Relaxed structures: Mn3SnGe2

In Mn3SnGe2, one Ge atom in 12 was replaced by Si or In. All runs used one cell of 36 atoms, in which the atoms and the lattice relaxed.

Mn3SnGe2 (P6/mmm), spin-polarized, relaxed in r2SCAN:
{"group": "P6/mmm", "cell": {"a": 5.278, "c": 4.022}, "sites": [["Ge", "2d", "1/3", "2/3", 0.5], ["Mn", "3f", 0, 0.5, 0], ["Sn", "1a", 0, 0, 0]]}

Si substituting for Ge in Mn3SnGe2 (P6/mmm), 1 in 12, spin-polarized, relaxed in r2SCAN:
{"group": "R32", "cell": {"a": 9.135, "c": 24.045}, "sites": [["Ge", "3a", 0, 0, 0], ["Ge", "6c", 0, 0, 0.1667], ["Ge", "6c", 0, 0, 0.3337], ["Ge", "9d", 0, 0.3351, 0], ["Ge", "9e", 0, 0.3319, 0.5], ["Mn", "18f", 0.0001, 0.167, 0.9168], ["Mn", "18f", 0.0001, 0.1667, 0.25], ["Mn", "18f", 0.0002, 0.1652, 0.4178], ["Si", "3b", 0, 0, 0.5], ["Sn", "18f", 0.0001, 0.6671, 0.583]]}

Si substituting for Ge in Mn3SnGe2 (P6/mmm), 1 in 12, spin-polarized, relaxed in PBEsol:
{"group": "R32", "cell": {"a": 9.039, "c": 23.407}, "sites": [["Ge", "3a", 0, 0, 0], ["Ge", "6c", 0, 0, 0.1666], ["Ge", "6c", 0, 0, 0.3336], ["Ge", "9d", 0, 0.3348, 0], ["Ge", "9e", 0, 0.3322, 0.5], ["Mn", "18f", 0, 0.1666, 0.25], ["Mn", "18f", 0.0001, 0.1669, 0.9168], ["Mn", "18f", 0.0001, 0.165, 0.4178], ["Si", "3b", 0, 0, 0.5], ["Sn", "18f", 0.0001, 0.667, 0.5831]]}

In substituting for Ge in Mn3SnGe2 (P6/mmm), 1 in 12, spin-polarized, relaxed in r2SCAN:
{"group": "R32", "cell": {"a": 9.163, "c": 24.461}, "sites": [["Ge", "3a", 0, 0, 0], ["Ge", "6c", 0, 0, 0.1667], ["Ge", "6c", 0, 0, 0.3319], ["Ge", "9d", 0, 0.3254, 0], ["Ge", "9e", 0, 0.3281, 0.5], ["In", "3b", 0, 0, 0.5], ["Mn", "18f", 0.0005, 0.1659, 0.9161], ["Mn", "18f", 0.0007, 0.1709, 0.5877], ["Mn", "18f", 0.0012, 0.1675, 0.7502], ["Sn", "18f", 0.0003, 0.6679, 0.4167]]}

In substituting for Ge in Mn3SnGe2 (P6/mmm), 1 in 12, spin-polarized, relaxed in PBEsol:
{"group": "R32", "cell": {"a": 9.058, "c": 23.787}, "sites": [["Ge", "3a", 0, 0, 0], ["Ge", "6c", 0, 0, 0.167], ["Ge", "6c", 0, 0, 0.332], ["Ge", "9d", 0, 0.3264, 0], ["Ge", "9e", 0, 0.33, 0.5], ["In", "3b", 0, 0, 0.5], ["Mn", "18f", 0.0006, 0.1659, 0.9161], ["Mn", "18f", 0.0007, 0.1714, 0.5874], ["Mn", "18f", 0.0012, 0.1678, 0.7501], ["Sn", "18f", 0.0003, 0.6677, 0.4164]]}
